Cubic Ta2WCu from first principles

Ta2WCu was derived from Nb2WCu (Fm-3m; itself made from Nb2WRu by substitution) by replacing Nb by Ta.

We optimised the atoms and lattice with plane-wave PBEsol in VASP, keeping the symmetry. For comparison we relaxed it with the machine-learned potential MACE-MPA-0.

Computing times, on virtual CPUs of a shared server
Method | k-points | One run
PBEsol (VASP) | 9×9×9 | not given
r2SCAN (GPAW) | 9×9×9 | 2.1 min on 2 CPUs
MACE-MPA-0 | n/a | under 1 s on 1 CPU
One run is the wall time to compute the 4-atom cell from scratch, at fixed geometry with those k-points, plus any analysis of its bands, orbitals and charges, which differs between methods.

The plasma energy is the unscreened one, from the bands' slopes on the Fermi surface, which was sampled on a fine grid of its own, and not on the k-mesh. It is not the plasmon's energy, which is shifted by transitions between bands. Among metals that have been measured, Drude fits to optical data mostly come within 10% of such values for simple and noble metals. They are up to about 40% lower for transition metals and their compounds, and lower still for strongly correlated ones. Spin-orbit coupling can matter with Ta and W: in tests on metals with 5d elements, it lowered the plasma energy by 5% typically and 17% at most. The product ρλ of resistivity and mean free path follows from the Fermi surface alone, which was sampled on a fine grid of its own, and not on the k-mesh. It assumes one mean free path λ for all electrons, and gives neither ρ nor λ by itself. The smaller it is, the less resistivity a thin film's or wire's surfaces add. As a guide to real films it is rough: among metals that have been measured, fits to resistivity against thickness match it for some, and are larger for most, at times tenfold. Spin-orbit coupling can matter with Ta and W: in tests on W and Pt, it raised ρλ by 10 to 25%.

data_Ta2WCu
_symmetry_space_group_name_H-M 'Fm-3m'
_symmetry_Int_Tables_number 225
_cell_length_a 6.331
_cell_length_b 6.331
_cell_length_c 6.331
_cell_angle_alpha 90
_cell_angle_beta 90
_cell_angle_gamma 90
loop_
_atom_site_label
_atom_site_fract_x
_atom_site_fract_y
_atom_site_fract_z
Cu1 0 0 0.5
Ta1 0.25 0.25 0.25
W1 0 0 0

At 0 K, PBEsol finds no imaginary vibration at the zone centre. In PBEsol it is unstable against its elements.

Formation energy (eV/atom): PBEsol gives 0.121, MACE-MPA-0 gives 0.098
Volume per atom (Å³): PBEsol gives 15.86, MACE-MPA-0 gives 15.97
Drude plasma energy (mean over directions), in eV: PBEsol gives 4.47
Resistivity times mean free path, ρλ (mean over directions), in 10⁻¹⁶ Ω m²: PBEsol gives 9.24

It has no band gap in PBEsol.